GdMn8Fe4 (I4/mmm)

The starting structure is that of YMn8Fe4 (I4/mmm), with Y replaced by Gd.

Method
VASP relaxed the atoms and the lattice in PBE+U, with PBE PAW potentials (Mn_pv, Fe_pv, Gd), a 520 eV cutoff, Gaussian smearing of 0.1 eV, U = 6 eV on Gd f and 6×6×6 k-points along the computed cell's own vectors. The spins are collinear and spin–orbit coupling is left out, so no moment has an orbital part. An atom's moment is the part within a sphere round it, so the atoms' moments needn't add up to the cell's. In a test, such moments on V to Ni lay typically 0.2 to 0.4 μB from measured ordered moments. In a test, a search of spin orders like the one below ended with antiparallel spins for three in four known antiferromagnets, and with parallel ones for seven in eight ferromagnets.

Computing times, on virtual CPUs of a shared Intel Xeon server
Method | k-points | Work | Runs | Total CPU time
PBE+U (VASP) | 6×6×6 | 1 cell of 13 atoms, relaxed | 6 | 110 h
A total includes any relaxation, mostly from another method's geometry, and further runs for band edges, spin states, other properties or references, whose cells and meshes can differ.

The PBE+U formation energy is against the pure elements, each relaxed by the same method, and has no fitted corrections. In a test on known compounds, such values lay typically 0.05 eV per atom from measured enthalpies, and over 0.18 in one case of ten.

Structure
The crystal is tetragonal, I4/mmm (No. 139), with a = 8.380 Å, c = 4.692 Å. These and the sites are of the conventional cell, and the computed one has 13 atoms.

Element | Site | Position | Spin moment in PBE+U (μB)
Mn | 8i | 0, 0.3606, 0 | 2.09
Mn | 8j | 0, 0.2318, 1/2 | −1.94
Fe | 8f | 1/4, 1/4, 1/4 | −1.28
Gd | 2a | 0, 0, 0 | 6.99

Results
Property | Method and value
Net spin moment of the 13-atom cell | PBE+U gives 3.08 μB
Formation energy | PBE+U gives 0.027 eV/atom
Volume | PBE+U gives 12.67 Å³ per atom

In PBE+U the state given has antiparallel spins that don't cancel, and no gap or one of under 0.1 eV. Its spins started with sizes of 4 μB on Mn, 3 μB on Fe and 7 μB on Gd. The crystal was first relaxed from a start with the spin of Gd opposed to those of the 3d metals, and one other pattern of signs was then tried at that geometry. The first state is the one given. The other had antiparallel spins that don't cancel, with a net moment of 11.32 μB for this cell, and lay 13 meV per atom of Fe, Gd or Mn above it. An order that wasn't tried may lie lower. The relaxation kept the symmetry of the atoms and their starting spins. Any distortions of under 0.02 Å were then averaged out.

As the formation energy is positive, the crystal is unstable against its elements in this method.